Sn2LaBi3Pb2O12 (R3)

This crystal was built from FeBi2PbO6 (R3) by rearranging the Pb and Bi atoms into a pattern of space group R3, then replacing Fe by Sn, then replacing 25% of the Bi by La in an ordered pattern.

How was it computed?
VASP relaxed the cell in PBEsol, with PBE PAW potentials (O, Sn_d, La, Pb_d, Bi_d), a 520 eV cutoff, Gaussian smearing of 0.02 eV, at least 30 steps in each loop of a response to a field. That geometry also served for the hybrid HSE06 (VASP).

Computing times, on virtual CPUs of a shared AMD EPYC server
Method | k-points | One run
PBEsol (VASP) | 4×4×4 | 3.4 min on 6 CPUs
r2SCAN (VASP) | 4×4×4 | 5.9 min on 6 CPUs
HSE06 (VASP) | 2×2×2 | 5.7 min on 16 CPUs
One run is the wall time to compute the 20-atom cell from scratch, at fixed geometry with those k-points, plus any analysis of its bands, orbitals and charges, which differs between methods.

An atom moved by 0.9 Å as the cell relaxed, so its bonds may not be those that it was built with. Spin-orbit coupling is left out of the properties listed below, though the crystal holds Bi and Pb.

Where are the atoms?
data_Sn2LaBi3Pb2O12
_symmetry_space_group_name_H-M 'R3'
_symmetry_Int_Tables_number 146
_cell_length_a 5.841
_cell_length_b 5.841
_cell_length_c 32.276
_cell_angle_alpha 90
_cell_angle_beta 90
_cell_angle_gamma 120
loop_
_atom_site_label
_atom_site_fract_x
_atom_site_fract_y
_atom_site_fract_z
O1 0.0084 0.3845 0.0795
O2 0.0891 0.3556 0.2162
O3 0.3694 0.2777 0.1487
O4 0.3321 0.261 0.2812
Sn1 0 0 0.7724
Sn2 0 0 0.2473
Pb1 0 0 0.9881
La1 0 0 0.4897
Bi1 0 0 0.5985
Bi2 0 0 0.1099
Bi3 0 0 0.874
Pb2 0 0 0.3704

What does the calculation predict?
Method | Band gap (eV) | Formation energy (eV/atom) | Volume per atom (Å³)
PBEsol | 2.19 | −1.645 | 15.89
HSE06 | 3.15 | n/a | n/a

In PBEsol the gap is indirect; the valence edge is mainly O p; the conduction edge is mainly O p and Pb p.

What is known of its stability?
At 0 K, the machine-learned potential MACE-MPA-0+D3(BJ) finds it unstable, with imaginary vibration in a supercell of 80 atoms (down to 35i cm⁻¹).